Relaxed structures: MgB2Br8

Hydrostatic pressure was applied to MgB2Br8. The atoms and the lattice relaxed at each pressure.

MgB2Br8 (P-3m1), at 2 GPa, relaxed in PBE+D3(BJ) (VASP):
{"group": "P-3m1", "cell": {"a": 7.033, "c": 6.341}, "sites": [["B", "2d", "1/3", "2/3", 0.6464], ["Br", "2d", "1/3", "2/3", 0.3404], ["Br", "6i", 0.1731, 0.3462, 0.7462], ["Mg", "1a", 0, 0, 0]]}

MgB2Br8 (P-3m1), at 4 GPa, relaxed in PBE+D3(BJ) (VASP):
{"group": "P-3m1", "cell": {"a": 6.999, "c": 5.927}, "sites": [["B", "2d", "1/3", "2/3", 0.6276], ["Br", "2d", "1/3", "2/3", 0.3008], ["Br", "6i", 0.1744, 0.3488, 0.7408], ["Mg", "1a", 0, 0, 0]]}

MgB2Br8 (P-3m1), at 8 GPa, relaxed in PBE+D3(BJ) (VASP):
{"group": "P-3m1", "cell": {"a": 6.865, "c": 5.665}, "sites": [["B", "2d", "1/3", "2/3", 0.6143], ["Br", "2d", "1/3", "2/3", 0.2738], ["Br", "6i", 0.174, 0.348, 0.7373], ["Mg", "1a", 0, 0, 0]]}
